Relaxed structures: CaPd6As4

In CaPd6As4, one As atom in 12 (9-fold site) was replaced by Si, P or Zn. All runs used one cell of 33 atoms, in which the atoms and the lattice relaxed.

CaPd6As4 (P-6m2), relaxed in vdW-DF3-opt2 (Quantum ESPRESSO):
{"group": "P-6m2", "cell": {"a": 7.394, "c": 3.961}, "sites": [["As", "1c", "1/3", "2/3", 0], ["As", "3k", 0.3729, 0.1864, 0.5], ["Ca", "1a", 0, 0, 0], ["Pd", "3j", 0.5364, 0.0729, 0], ["Pd", "3k", 0.1985, 0.3969, 0.5]]}

CaPd6As4 (P-6m2), relaxed in r2SCAN+SOC (our DFT code):
{"group": "P-6m2", "cell": {"a": 7.392, "c": 3.932}, "sites": [["As", "1c", "1/3", "2/3", 0], ["As", "3k", 0.3702, 0.1851, 0.5], ["Ca", "1a", 0, 0, 0], ["Pd", "3j", 0.5372, 0.0743, 0], ["Pd", "3k", 0.1985, 0.3969, 0.5]]}

Si substituting for As (9-fold site) in CaPd6As4 (P-6m2), 1 in 12, relaxed in r2SCAN (our DFT code):
{"group": "R32", "cell": {"a": 12.776, "c": 11.732}, "sites": [["As", "6c", 0, 0, 0.3323], ["As", "9e", 0, 0.4822, 0.5], ["As", "18f", 0.0005, 0.4815, 0.8331], ["Ca", "9d", 0, 0.6659, 0], ["Pd", "9d", 0, 0.1998, 0], ["Pd", "9e", 0, 0.8652, 0.5], ["Pd", "18f", 0.0001, 0.8681, 0.1599], ["Pd", "18f", 0.0006, 0.2044, 0.6677], ["Si", "3a", 0, 0, 0]]}

Si substituting for As (9-fold site) in CaPd6As4 (P-6m2), 1 in 12, relaxed in PBEsol (our DFT code):
{"group": "R32", "cell": {"a": 12.638, "c": 11.706}, "sites": [["As", "6c", 0, 0, 0.3321], ["As", "9e", 0, 0.4805, 0.5], ["As", "18f", 0.0003, 0.4797, 0.8329], ["Ca", "9d", 0, 0.6659, 0], ["Pd", "9d", 0, 0.1997, 0], ["Pd", "9e", 0, 0.8662, 0.5], ["Pd", "18f", 0.0001, 0.8683, 0.1608], ["Pd", "18f", 0.0003, 0.2033, 0.6678], ["Si", "3a", 0, 0, 0]]}

Si substituting for As (9-fold site) in CaPd6As4 (P-6m2), 1 in 12, relaxed in vdW-DF3-opt2 (Quantum ESPRESSO):
{"group": "R32", "cell": {"a": 12.784, "c": 11.812}, "sites": [["As", "6c", 0, 0, 0.168], ["As", "9d", 0, 0.4813, 0], ["As", "18f", 0.0003, 0.4802, 0.333], ["Ca", "9e", 0, 0.6656, 0.5], ["Pd", "9d", 0, 0.8655, 0], ["Pd", "9e", 0, 0.1992, 0.5], ["Pd", "18f", 0.0002, 0.868, 0.6596], ["Pd", "18f", 0.0005, 0.2035, 0.1679], ["Si", "3b", 0, 0, 0.5]]}

P substituting for As (9-fold site) in CaPd6As4 (P-6m2), 1 in 12, relaxed in r2SCAN (our DFT code):
{"group": "R32", "cell": {"a": 12.758, "c": 11.782}, "sites": [["As", "6c", 0, 0, 0.3315], ["As", "9e", 0, 0.4827, 0.5], ["As", "18f", 0.0004, 0.4812, 0.1675], ["Ca", "9d", 0, 0.6636, 0], ["P", "3a", 0, 0, 0], ["Pd", "9d", 0, 0.1996, 0], ["Pd", "9e", 0, 0.8663, 0.5], ["Pd", "18f", 0.0005, 0.8672, 0.1582], ["Pd", "18f", 0.0016, 0.2054, 0.6685]]}

P substituting for As (9-fold site) in CaPd6As4 (P-6m2), 1 in 12, relaxed in PBEsol (our DFT code):
{"group": "R32", "cell": {"a": 12.613, "c": 11.759}, "sites": [["As", "6c", 0, 0, 0.1685], ["As", "9d", 0, 0.4811, 0], ["As", "18f", 0.0005, 0.4794, 0.6674], ["Ca", "9e", 0, 0.6637, 0.5], ["P", "3b", 0, 0, 0.5], ["Pd", "9d", 0, 0.8671, 0], ["Pd", "9e", 0, 0.1984, 0.5], ["Pd", "18f", 0.0006, 0.8679, 0.6589], ["Pd", "18f", 0.0015, 0.2046, 0.1686]]}

P substituting for As (9-fold site) in CaPd6As4 (P-6m2), 1 in 12, relaxed in vdW-DF3-opt2 (Quantum ESPRESSO):
{"group": "R32", "cell": {"a": 12.761, "c": 11.865}, "sites": [["As", "6c", 0, 0, 0.1687], ["As", "9d", 0, 0.4818, 0], ["As", "18f", 0.0005, 0.4799, 0.6674], ["Ca", "9e", 0, 0.6636, 0.5], ["P", "3b", 0, 0, 0.5], ["Pd", "9d", 0, 0.8664, 0], ["Pd", "9e", 0, 0.1985, 0.5], ["Pd", "18f", 0.0006, 0.8673, 0.658], ["Pd", "18f", 0.0015, 0.2046, 0.1686]]}

Zn substituting for As (9-fold site) in CaPd6As4 (P-6m2), 1 in 12, relaxed in r2SCAN (our DFT code):
{"group": "R32", "cell": {"a": 12.846, "c": 11.623}, "sites": [["As", "6c", 0, 0, 0.1669], ["As", "9d", 0, 0.4805, 0], ["As", "18f", 0.0028, 0.4843, 0.3328], ["Ca", "9e", 0, 0.6691, 0.5], ["Pd", "9d", 0, 0.8629, 0], ["Pd", "9e", 0, 0.2109, 0.5], ["Pd", "18f", 0.0024, 0.8669, 0.3306], ["Pd", "18f", 0.0047, 0.2031, 0.8346], ["Zn", "3b", 0, 0, 0.5]]}

Zn substituting for As (9-fold site) in CaPd6As4 (P-6m2), 1 in 12, relaxed in PBEsol (our DFT code):
{"group": "R32", "cell": {"a": 12.705, "c": 11.59}, "sites": [["As", "6c", 0, 0, 0.1672], ["As", "9d", 0, 0.479, 0], ["As", "18f", 0.0021, 0.4823, 0.3326], ["Ca", "9e", 0, 0.6689, 0.5], ["Pd", "9d", 0, 0.8646, 0], ["Pd", "9e", 0, 0.2092, 0.5], ["Pd", "18f", 0.0019, 0.8669, 0.3308], ["Pd", "18f", 0.0039, 0.2025, 0.8342], ["Zn", "3b", 0, 0, 0.5]]}

Zn substituting for As (9-fold site) in CaPd6As4 (P-6m2), 1 in 12, relaxed in vdW-DF3-opt2 (Quantum ESPRESSO):
{"group": "R32", "cell": {"a": 12.86, "c": 11.676}, "sites": [["As", "6c", 0, 0, 0.1675], ["As", "9d", 0, 0.4798, 0], ["As", "18f", 0.0021, 0.4828, 0.3325], ["Ca", "9e", 0, 0.6683, 0.5], ["Pd", "9d", 0, 0.8636, 0], ["Pd", "9e", 0, 0.2089, 0.5], ["Pd", "18f", 0.0019, 0.8665, 0.3319], ["Pd", "18f", 0.0038, 0.2026, 0.8341], ["Zn", "3b", 0, 0, 0.5]]}

Zn substituting for As (9-fold site) in CaPd6As4 (P-6m2), 1 in 12, relaxed in r2SCAN+SOC (our DFT code):
{"group": "R32", "cell": {"a": 12.846, "c": 11.623}, "sites": [["As", "6c", 0, 0, 0.333], ["As", "9e", 0, 0.4805, 0.5], ["As", "18f", 0.0028, 0.4844, 0.8328], ["Ca", "9d", 0, 0.6691, 0], ["Pd", "9d", 0, 0.2109, 0], ["Pd", "9e", 0, 0.8629, 0.5], ["Pd", "18f", 0.0024, 0.867, 0.8306], ["Pd", "18f", 0.0047, 0.2031, 0.3346], ["Zn", "3a", 0, 0, 0]]}
